Hf3ZrPd4Cu4In4 (P-43m)

This crystal was derived from ZrRhCuIn (F-43m) by replacing Rh by Pd, then replacing 75% of the Zr by Hf in an ordered pattern.

Method
r2SCAN: meta-GGA DFT (VASP), gave the structure
PET-MAD-S 1.6: machine-learned potential, relaxed for itself

Computing times, on virtual CPUs of a shared Intel Xeon server
Method | k-points | One run
r2SCAN (VASP) | 5×5×5 | not given
r2SCAN (GPAW) | 5×5×5 | 17 min on 8 CPUs
PET-MAD-S 1.6 | n/a | under 1 s on 1 CPU
One run is the wall time to compute the 16-atom cell from scratch, at fixed geometry with those k-points, plus any analysis of its bands, orbitals and charges, which differs between methods.

The density of states is a broadened average over interpolated bands, and can be 20% or more from the value at the Fermi level itself.

Properties
Method | Formation energy (eV/atom) | Volume per atom (Å³) | Bulk modulus (GPa) | Density of states within 0.4 eV of E_F (states/eV per atom)
r2SCAN | −0.497 | 16.89 | n/a | 0.39
PET-MAD-S 1.6 | −0.495 | 16.92 | 131 | n/a

It has no band gap in r2SCAN.

Stability
At 0 K, PET-MAD-S 1.6 finds no imaginary vibration at the zone centre.

Structure
The crystal is cubic, P-43m (No. 215), with a = 6.465 Å. Its sites are Cu 4e (0.247, 0.247, 0.247); Hf 3d (0, 0, 1/2); Zr 1b (1/2, 1/2, 1/2); Pd 4e (0.248, 0.248, 0.752); In 3c (0, 1/2, 1/2), 1a (0, 0, 0).